Crystal record: Co3Ag (Pm-3m)

This crystal was built from Ag (Fm-3m) by replacing 75% of the Ag by Co in an ordered pattern.

Structure relaxed by PBE in the program Quantum ESPRESSO. Also run on that structure: r2SCAN (VASP). Relaxed separately: the machine-learned potential MACE-MPA-0 and PBEsol (VASP).

Computing times, on virtual CPUs of a shared server
Method | k-points | One run
PBE (Quantum ESPRESSO) | 9×9×9 | 62 s on 2 CPUs
PBEsol (VASP) | 9×9×9 | not given
r2SCAN (VASP) | 9×9×9 | not given
MACE-MPA-0 | n/a | under 1 s on 1 CPU
One run is the wall time to compute the 4-atom cell from scratch, at fixed geometry with those k-points, plus any analysis of its bands, orbitals and charges, which differs between methods.

The density of states is a broadened average over interpolated bands, and can be 20% or more from the value at the Fermi level itself. Bulk Co3Ag was computed with parallel spins. At its relaxed geometry under PBE, the lower of two antiparallel starts ends about 155 meV per magnetic atom higher, and no other order was tried.

Cubic, Pm-3m (No. 221), with a = 3.697 Å
Co 3d (0, 0, 1/2)
Ag 1b (1/2, 1/2, 1/2)

Formation energy (eV/atom): PBE gives 0.352, MACE-MPA-0 gives 0.377, PBEsol gives 0.361
Spin moment per atom (μB): PBE gives 1.31, r2SCAN gives 1.46, PBEsol gives 1.29
Volume per atom (Å³): PBE gives 12.63, MACE-MPA-0 gives 12.63, PBEsol gives 11.98
Bulk modulus (GPa): PBE gives 169, MACE-MPA-0 gives 167
Density of states within 0.4 eV of E_F (states/eV per atom): PBE gives 1.22, r2SCAN gives 0.78, PBEsol gives 1.18
Shear modulus (GPa): PBE gives 79, MACE-MPA-0 gives 73
Debye temperature from elasticity (K): PBE gives 415, MACE-MPA-0 gives 400

It has no band gap in PBE, and the states at the Fermi level are mainly Co d. The force field EAM disagrees on the shear modulus, giving 53 GPa.

At 0 K, PBE finds no imaginary vibration at the zone centre, though MACE-MPA-0 finds it unstable, with imaginary vibration in a supercell of 32 atoms (down to 37i cm⁻¹). In PBE it is unstable against its elements.